Relaxed structures: Ba3SiO5

In Ba3SiO5, one Si atom in 4 was replaced by Ti or Sb. All runs used one cell of 36 atoms, in which the atoms and the lattice relaxed.

Ti substituting for Si in Ba3SiO5 (I4/mcm), 1 in 4, relaxed in PBEsol:
{"group": "P-42m", "cell": {"a": 7.222, "c": 11.367}, "sites": [["Ba", "2e", 0, 0.5, 0], ["Ba", "2f", 0, 0.5, 0.5], ["Ba", "4n", 0.179, 0.179, 0.7462], ["Ba", "4n", 0.317, 0.317, 0.2537], ["O", "4m", 0, 0.5, 0.2535], ["O", "4n", 0.129, 0.129, 0.088], ["O", "4n", 0.1293, 0.1293, 0.4134], ["O", "4n", 0.3598, 0.3598, 0.904], ["O", "4n", 0.3712, 0.3712, 0.5874], ["Si", "1a", 0, 0, 0], ["Si", "1b", 0.5, 0.5, 0.5], ["Si", "1c", 0, 0, 0.5], ["Ti", "1d", 0.5, 0.5, 0]]}

Sb substituting for Si in Ba3SiO5 (I4/mcm), 1 in 4, spin-polarized, relaxed in PBEsol:
36
Lattice="-7.2823 0.0266 -0.0566 0.0266 -7.2402 0.0135 0.0886 -0.0212 11.5369" pbc="T T T"
O 0.012 -7.211 0.286
O -1.493 -4.175 1.568
O -6.234 -2.737 1.696
O -2.792 -0.974 1.829
O -4.469 -6.194 1.903
Ba 0.023 -0.282 2.823
Si -3.589 -7.211 2.874
Sb -0.027 -3.928 2.872
Ba -3.666 -3.526 2.976
O -2.544 -6.406 3.884
O -4.607 -0.855 3.862
O -0.9 -2.634 4.023
O -6.017 -4.389 4.245
O -3.512 -3.606 5.702
Ba -4.852 -5.95 5.816
Ba -5.868 -2.269 5.833
Ba -2.245 -1.326 5.812
Ba -1.268 -4.978 5.871
O -7.231 0.016 5.992
O -6.16 -4.456 7.649
O -4.404 -1.002 7.614
O -2.72 -6.203 7.662
O -0.929 -2.823 7.659
Ba -7.187 -7.219 8.6
Si -3.553 -7.237 8.637
Si -7.194 -3.612 8.62
Ba -3.566 -3.609 8.577
O -4.589 -6.44 9.641
O -6.392 -2.556 9.604
O -2.552 -0.831 9.6
O -0.727 -4.667 9.679
O -3.629 -3.613 11.146
Ba -5.823 -4.968 11.401
Ba -1.313 -2.258 11.403
Ba -4.882 -1.345 11.449
Ba -2.27 -5.922 11.482
